Relaxed structures: SnC8Si

The Si and Sn atoms of SnC8Si were arranged in different patterns on the sites that they share. All patterns used one cell of 20 atoms with 4 of these sites, and the atoms and the lattice relaxed.

SnC8Si (P1), relaxed in PBEsol:
20
Lattice="4.0199 2.6738 0.0333 -1.6167 5.3493 0.0006 1.649 -0.9606 6.3144" pbc="T T T"
Sn -0.028 1.451 0.974
Sn -0.836 4.125 0.974
C 1.963 2.053 1.061
C 1.155 4.727 1.061
Si 1.684 3.428 2.258
Si 0.875 6.102 2.259
C 3.288 3.912 3.023
C 2.479 6.587 3.024
C 4.036 2.679 3.767
C 3.227 5.354 3.768
C 1.527 0.462 3.887
C 0.718 3.136 3.888
C 1.577 1.936 4.679
C 0.769 4.611 4.679
C 3.16 2.414 5.07
C 2.351 5.089 5.071
C 4.034 1.219 5.866
C 3.226 3.894 5.867
C 4.699 4.339 5.898
C 3.891 7.014 5.898

SnC8Si (P1), P1 order with 60% unlike pairs, relaxed in PBEsol:
20
Lattice="4.0285 2.6836 0.0318 -1.6026 5.3426 -0.0057 1.6487 -0.9626 6.3509" pbc="T T T"
Si -0.885 4.125 0.842
C 0.831 4.726 0.889
Sn 0.014 1.429 0.991
C 2.013 1.97 0.954
Si 0.899 6.081 2.193
Sn 1.611 3.45 2.316
C 2.592 6.578 2.855
C 3.471 3.983 3.053
C 4.085 2.697 3.758
C 3.285 5.366 3.783
C 1.562 0.455 3.964
C 0.708 3.134 4.113
C 1.569 1.941 4.815
C 0.806 4.612 4.779
C 3.198 2.417 5.085
C 2.382 5.102 5.057
C 4.072 1.213 5.865
C 3.197 3.907 5.877
C 3.953 6.962 6.019
C 4.667 4.391 6.1
